Crystal record: SrNiGeN (P4/nmm)

The starting structure is a calculated one from the Alexandria database (agm005209010).

We optimised the atoms and lattice with plane-wave r2SCAN in VASP, keeping the symmetry. For comparison we relaxed it with PBEsol (GPAW) and the machine-learned potential PET-OMat-S.

Computing times, on virtual CPUs of a shared Intel Xeon server
Method | k-points | One run
r2SCAN (VASP) | 9×9×4 | not given
r2SCAN (GPAW) | 9×9×4 | 4.6 min on 8 CPUs
PBEsol (GPAW) | 9×9×4 | 2.5 min on 4 CPUs
MGGAC (VASP) | 9×9×4 | not given
HSE06 (VASP) | 8×8×4 | not given
PET-OMat-S | n/a | under 1 s on 1 CPU
PBEsol+DMFT (w2dynamics) | 10×10×4 | not given
One run is the wall time to compute the 8-atom cell from scratch, at fixed geometry with those k-points, plus any analysis of its bands, orbitals and charges, which differs between methods. HSE06 (VASP) takes its exact exchange from every second k-point along each axis. DMFT's k-points and times are for primitive cells, which can have fewer atoms, and one run covers its bands and all the iterations of its loop.

The properties listed below are for a state with no moment on Ni. The density of states is a broadened average over interpolated bands, and can be 20% or more from the value at the Fermi level itself.

The crystal is tetragonal (P4/nmm). Its primitive cell in JSON:
{"lattice_angstrom": [[3.7918, 0.0, 0.0], [0.0, 3.7918, 0.0], [0.0, 0.0, 9.0807]], "species": ["N", "N", "Ni", "Ni", "Ge", "Ge", "Sr", "Sr"], "fractional": [[0.5, 0.0, 0.6438], [0.0, 0.5, 0.3562], [0.0, 0.0, 0.0], [0.5, 0.5, 0.0], [0.5, 0.0, 0.8436], [0.0, 0.5, 0.1564], [0.5, 0.0, 0.359], [0.0, 0.5, 0.641]]}

At 0 K, PET-OMat-S finds no imaginary vibration in a supercell of 32 atoms.

Formation energy (eV/atom): r2SCAN gives −0.683, PBEsol gives −0.627, PET-OMat-S gives −0.591
Volume per atom (Å³): r2SCAN gives 16.32, PBEsol gives 16.04, PET-OMat-S gives 16.71
Bulk modulus (GPa): PET-OMat-S gives 93
Density of states at E_F (states/eV per atom): r2SCAN gives 0.27, PBEsol gives 0.29

It has no band gap in r2SCAN. It has none in HSE06 either. With 12×12×5 k-points in place of 9×9×4, r2SCAN gives a density of states at E_F of 0.31 states/eV per atom. Dynamical mean-field theory (PBEsol+DMFT in w2dynamics; U = 8.9 eV and J = 0.93 eV on Ni d; a static U of 6 eV on N p) describes the paramagnet at 600 K. Such results depend on U and J, and some true Mott insulators stay metals. The paramagnet is a Fermi liquid. It has a mass enhancement of 1.0 and no large unscreened d moment.